Relaxed structures: WSnS4

A uniaxial stress strained WSnS4 along [010]. Positive strain is tensile. Indices refer to the conventional cell of the ordered crystal (Imma). The atoms and the rest of the lattice relaxed, so that the only stress is the imposed one.

WSnS4 (Imma), unstable to distortion according to a learned potential, relaxed in r2SCAN:
{"group": "Imma", "cell": {"a": 6.772, "b": 7.609, "c": 10.662}, "sites": [["S", "8h", 0, 0.0196, 0.2454], ["S", "8i", 0.2336, 0.25, 0.4723], ["Sn", "4a", 0, 0, 0], ["W", "4c", 0.25, 0.25, 0.25]]}

WSnS4 (Imma), -0.5% uniaxial strain along [010], relaxed in r2SCAN:
{"group": "Imma", "cell": {"a": 6.775, "b": 7.57, "c": 10.681}, "sites": [["S", "8h", 0, 0.0186, 0.2451], ["S", "8i", 0.2331, 0.25, 0.4719], ["Sn", "4a", 0, 0, 0], ["W", "4c", 0.25, 0.25, 0.25]]}

WSnS4 (Imma), -0.5% uniaxial strain along [010], relaxed in PBEsol:
{"group": "Imma", "cell": {"a": 6.654, "b": 7.519, "c": 10.675}, "sites": [["S", "8h", 0, 0.0163, 0.2452], ["S", "8i", 0.2269, 0.25, 0.471], ["Sn", "4a", 0, 0, 0], ["W", "4c", 0.25, 0.25, 0.25]]}

WSnS4 (Imma), +0.5% uniaxial strain along [010], relaxed in r2SCAN:
{"group": "Imma", "cell": {"a": 6.77, "b": 7.647, "c": 10.644}, "sites": [["S", "8h", 0, 0.0207, 0.2458], ["S", "8i", 0.2341, 0.25, 0.4726], ["Sn", "4a", 0, 0, 0], ["W", "4c", 0.25, 0.25, 0.25]]}

WSnS4 (Imma), +0.5% uniaxial strain along [010], relaxed in PBEsol:
{"group": "Imma", "cell": {"a": 6.647, "b": 7.595, "c": 10.641}, "sites": [["S", "8h", 0, 0.0185, 0.2458], ["S", "8i", 0.228, 0.25, 0.4717], ["Sn", "4a", 0, 0, 0], ["W", "4c", 0.25, 0.25, 0.25]]}

WSnS4 (Imma), +1% uniaxial strain along [010], relaxed in r2SCAN:
{"group": "Imma", "cell": {"a": 6.768, "b": 7.685, "c": 10.625}, "sites": [["S", "8h", 0, 0.0218, 0.2461], ["S", "8i", 0.2346, 0.25, 0.473], ["Sn", "4a", 0, 0, 0], ["W", "4c", 0.25, 0.25, 0.25]]}

WSnS4 (Imma), +1% uniaxial strain along [010], relaxed in PBEsol:
{"group": "Imma", "cell": {"a": 6.644, "b": 7.633, "c": 10.624}, "sites": [["S", "8h", 0, 0.0196, 0.2461], ["S", "8i", 0.2285, 0.25, 0.4721], ["Sn", "4a", 0, 0, 0], ["W", "4c", 0.25, 0.25, 0.25]]}

WSnS4 (Imma), +1% uniaxial strain along [010], other dimensions held, relaxed in r2SCAN:
{"group": "Imma", "cell": {"a": 6.772, "b": 7.685, "c": 10.662}, "sites": [["S", "8h", 0, 0.0219, 0.2457], ["S", "8i", 0.2346, 0.25, 0.4723], ["Sn", "4a", 0, 0, 0], ["W", "4c", 0.25, 0.25, 0.25]]}

WSnS4 (Imma), +1% uniaxial strain along [010], other dimensions held, relaxed in PBEsol:
{"group": "Imma", "cell": {"a": 6.65, "b": 7.633, "c": 10.658}, "sites": [["S", "8h", 0, 0.0197, 0.2457], ["S", "8i", 0.2286, 0.25, 0.4714], ["Sn", "4a", 0, 0, 0], ["W", "4c", 0.25, 0.25, 0.25]]}
